Relaxed structures: K2ScTlCl6

In K2ScTlCl6, one K atom in 8 (site 1 of 2) was replaced by Rb, Sr or Ba. All runs used one cell of 40 atoms, in which the atoms and the lattice relaxed.

K2ScTlCl6 (R3), relaxed in r2SCAN:
{"group": "R3", "cell": {"a": 7.563, "c": 19.154}, "sites": [["Cl", "9b", 0.0378, 0.4149, 0.438], ["Cl", "9b", 0.0836, 0.6942, 0.2872], ["K", "3a", 0, 0, 0.4878], ["K", "3a", 0, 0, 0.9997], ["Sc", "3a", 0, 0, 0.7004], ["Tl", "3a", 0, 0, 0.2097]]}

K2ScTlCl6 (R3), relaxed in PBEsol:
{"group": "R3", "cell": {"a": 7.476, "c": 19.044}, "sites": [["Cl", "9b", 0.0357, 0.4153, 0.438], ["Cl", "9b", 0.0845, 0.697, 0.2873], ["K", "3a", 0, 0, 0.4885], ["K", "3a", 0, 0, 0.9992], ["Sc", "3a", 0, 0, 0.7006], ["Tl", "3a", 0, 0, 0.2093]]}

K2ScTlCl6 (R3), relaxed in r2SCAN+rVV10:
{"group": "R3", "cell": {"a": 7.557, "c": 18.518}, "sites": [["Cl", "9b", 0.0376, 0.4153, 0.4408], ["Cl", "9b", 0.0822, 0.6912, 0.286], ["K", "3a", 0, 0, 0.4836], ["K", "3a", 0, 0, 0.9974], ["Sc", "3a", 0, 0, 0.7013], ["Tl", "3a", 0, 0, 0.2108]]}

Rb substituting for K (site 1 of 2) in K2ScTlCl6 (R3), 1 in 8, relaxed in r2SCAN:
{"group": "R3", "cell": {"a": 15.238, "c": 18.867}, "sites": [["Cl", "9b", 0.0175, 0.8118, 0.5602], ["Cl", "9b", 0.0176, 0.3055, 0.5584], ["Cl", "9b", 0.0192, 0.8735, 0.223], ["Cl", "9b", 0.0381, 0.1865, 0.7113], ["Cl", "9b", 0.043, 0.701, 0.7155], ["Cl", "9b", 0.1372, 0.0126, 0.3763], ["Cl", "9b", 0.1399, 0.4456, 0.7138], ["Cl", "9b", 0.188, 0.7104, 0.565], ["K", "3a", 0, 0, 0.5126], ["K", "9b", 0.0058, 0.4994, 0.5147], ["K", "9b", 0.1667, 0.833, 0.334], ["Rb", "3a", 0, 0, 0.0213], ["Sc", "3a", 0, 0, 0.2955], ["Sc", "9b", 0.0057, 0.5017, 0.2995], ["Tl", "3a", 0, 0, 0.7968], ["Tl", "9b", 0.1653, 0.8282, 0.1216]]}

Rb substituting for K (site 1 of 2) in K2ScTlCl6 (R3), 1 in 8, relaxed in PBEsol:
{"group": "R3", "cell": {"a": 15.033, "c": 18.896}, "sites": [["Cl", "9b", 0.0163, 0.3055, 0.5598], ["Cl", "9b", 0.0167, 0.8112, 0.5614], ["Cl", "9b", 0.0211, 0.8737, 0.2255], ["Cl", "9b", 0.0393, 0.1875, 0.7117], ["Cl", "9b", 0.0437, 0.6983, 0.7142], ["Cl", "9b", 0.1387, 0.0146, 0.3773], ["Cl", "9b", 0.1408, 0.4475, 0.7133], ["Cl", "9b", 0.1882, 0.1441, 0.897], ["K", "3a", 0, 0, 0.5113], ["K", "9b", 0.0042, 0.4996, 0.5128], ["K", "9b", 0.1664, 0.833, 0.3344], ["Rb", "3a", 0, 0, 0.014], ["Sc", "3a", 0, 0, 0.2968], ["Sc", "9b", 0.0047, 0.5012, 0.2994], ["Tl", "3a", 0, 0, 0.7949], ["Tl", "9b", 0.1656, 0.8294, 0.123]]}

Rb substituting for K (site 1 of 2) in K2ScTlCl6 (R3), 1 in 8, relaxed in r2SCAN+rVV10:
{"group": "R3", "cell": {"a": 15.307, "c": 17.887}, "sites": [["Cl", "9b", 0.0104, 0.1356, 0.6258], ["Cl", "9b", 0.0297, 0.2256, 0.9533], ["Cl", "9b", 0.0394, 0.8469, 0.1004], ["Cl", "9b", 0.0418, 0.7066, 0.9443], ["Cl", "9b", 0.0547, 0.3674, 0.1167], ["Cl", "9b", 0.1422, 0.6791, 0.111], ["Cl", "9b", 0.143, 0.1263, 0.7869], ["Cl", "9b", 0.1809, 0.0359, 0.2883], ["K", "3a", 0, 0, 0.4795], ["K", "9b", 0.0022, 0.4986, 0.9951], ["K", "9b", 0.1597, 0.3404, 0.8107], ["Rb", "3a", 0, 0, 0.9545], ["Sc", "3a", 0, 0, 0.7091], ["Sc", "9b", 0.1705, 0.8268, 0.0347], ["Tl", "3a", 0, 0, 0.194], ["Tl", "9b", 0.0035, 0.5083, 0.2185]]}

Sr substituting for K (site 1 of 2) in K2ScTlCl6 (R3), 1 in 8, spin-polarized, relaxed in r2SCAN:
{"group": "R3", "cell": {"a": 14.946, "c": 19.635}, "sites": [["Cl", "9b", 0.0103, 0.3647, 0.2341], ["Cl", "9b", 0.0211, 0.8126, 0.5647], ["Cl", "9b", 0.0277, 0.8772, 0.2301], ["Cl", "9b", 0.0414, 0.6851, 0.7107], ["Cl", "9b", 0.0451, 0.2086, 0.7173], ["Cl", "9b", 0.1411, 0.0159, 0.3785], ["Cl", "9b", 0.1712, 0.4813, 0.7128], ["Cl", "9b", 0.1723, 0.1404, 0.8945], ["K", "3a", 0, 0, 0.5076], ["K", "9b", 0.166, 0.8242, 0.8427], ["K", "9b", 0.166, 0.8322, 0.332], ["Sc", "3a", 0, 0, 0.3007], ["Sc", "9b", 0.1696, 0.8289, 0.6343], ["Sr", "3a", 0, 0, 0.9835], ["Tl", "3a", 0, 0, 0.7755], ["Tl", "9b", 0.1632, 0.3351, 0.1278]]}

Sr substituting for K (site 1 of 2) in K2ScTlCl6 (R3), 1 in 8, spin-polarized, relaxed in PBEsol:
{"group": "R3", "cell": {"a": 14.78, "c": 19.481}, "sites": [["Cl", "9b", 0.0125, 0.3663, 0.2332], ["Cl", "9b", 0.0206, 0.8111, 0.5644], ["Cl", "9b", 0.0286, 0.877, 0.2297], ["Cl", "9b", 0.0425, 0.6857, 0.7112], ["Cl", "9b", 0.0454, 0.2065, 0.7164], ["Cl", "9b", 0.1424, 0.0175, 0.3788], ["Cl", "9b", 0.1683, 0.4798, 0.7117], ["Cl", "9b", 0.1722, 0.1405, 0.8956], ["K", "3a", 0, 0, 0.507], ["K", "9b", 0.0004, 0.5012, 0.9991], ["K", "9b", 0.1671, 0.825, 0.8425], ["Sc", "3a", 0, 0, 0.3007], ["Sc", "9b", 0.1694, 0.8292, 0.6341], ["Sr", "3a", 0, 0, 0.9846], ["Tl", "3a", 0, 0, 0.7784], ["Tl", "9b", 0.1645, 0.3352, 0.1283]]}

Sr substituting for K (site 1 of 2) in K2ScTlCl6 (R3), 1 in 8, spin-polarized, relaxed in r2SCAN+rVV10:
{"group": "R3", "cell": {"a": 14.916, "c": 19.059}, "sites": [["Cl", "9b", 0.0085, 0.3612, 0.2341], ["Cl", "9b", 0.0226, 0.8141, 0.5633], ["Cl", "9b", 0.0301, 0.8787, 0.2279], ["Cl", "9b", 0.0417, 0.6823, 0.7095], ["Cl", "9b", 0.046, 0.2125, 0.7201], ["Cl", "9b", 0.1404, 0.0142, 0.3796], ["Cl", "9b", 0.1727, 0.1372, 0.8892], ["Cl", "9b", 0.1739, 0.4835, 0.7148], ["K", "3a", 0, 0, 0.51], ["K", "9b", 0.1627, 0.8204, 0.8467], ["K", "9b", 0.1655, 0.8308, 0.3346], ["Sc", "3a", 0, 0, 0.2999], ["Sc", "9b", 0.1711, 0.3427, 0.6338], ["Sr", "3a", 0, 0, 0.9817], ["Tl", "3a", 0, 0, 0.7694], ["Tl", "9b", 0.1611, 0.3357, 0.1281]]}

Ba substituting for K (site 1 of 2) in K2ScTlCl6 (R3), 1 in 8, spin-polarized, relaxed in r2SCAN:
{"group": "R3", "cell": {"a": 15.086, "c": 19.423}, "sites": [["Ba", "3a", 0, 0, 0.9998], ["Cl", "9b", 0.0175, 0.3684, 0.2313], ["Cl", "9b", 0.0214, 0.8161, 0.5643], ["Cl", "9b", 0.0246, 0.8758, 0.2237], ["Cl", "9b", 0.0392, 0.1993, 0.7165], ["Cl", "9b", 0.0449, 0.6927, 0.7132], ["Cl", "9b", 0.1398, 0.0151, 0.3739], ["Cl", "9b", 0.1531, 0.465, 0.7151], ["Cl", "9b", 0.1778, 0.14, 0.8983], ["K", "3a", 0, 0, 0.5052], ["K", "9b", 0.0007, 0.5034, 0.9979], ["K", "9b", 0.1657, 0.8311, 0.8451], ["Sc", "3a", 0, 0, 0.2952], ["Sc", "9b", 0.1644, 0.3337, 0.6348], ["Tl", "3a", 0, 0, 0.7821], ["Tl", "9b", 0.1708, 0.8289, 0.1272]]}

Ba substituting for K (site 1 of 2) in K2ScTlCl6 (R3), 1 in 8, spin-polarized, relaxed in PBEsol:
{"group": "R3", "cell": {"a": 14.909, "c": 19.276}, "sites": [["Ba", "3a", 0, 0, 0.0006], ["Cl", "9b", 0.0175, 0.3152, 0.5644], ["Cl", "9b", 0.0213, 0.8143, 0.5635], ["Cl", "9b", 0.0253, 0.8754, 0.2237], ["Cl", "9b", 0.0402, 0.198, 0.7157], ["Cl", "9b", 0.0448, 0.692, 0.7131], ["Cl", "9b", 0.1412, 0.0167, 0.3743], ["Cl", "9b", 0.1525, 0.4644, 0.7147], ["Cl", "9b", 0.1766, 0.1392, 0.8994], ["K", "3a", 0, 0, 0.5045], ["K", "9b", 0.0014, 0.5034, 0.9979], ["K", "9b", 0.1658, 0.8307, 0.8449], ["Sc", "3a", 0, 0, 0.2954], ["Sc", "9b", 0.1649, 0.3336, 0.6347], ["Tl", "3a", 0, 0, 0.7844], ["Tl", "9b", 0.1702, 0.8294, 0.1275]]}
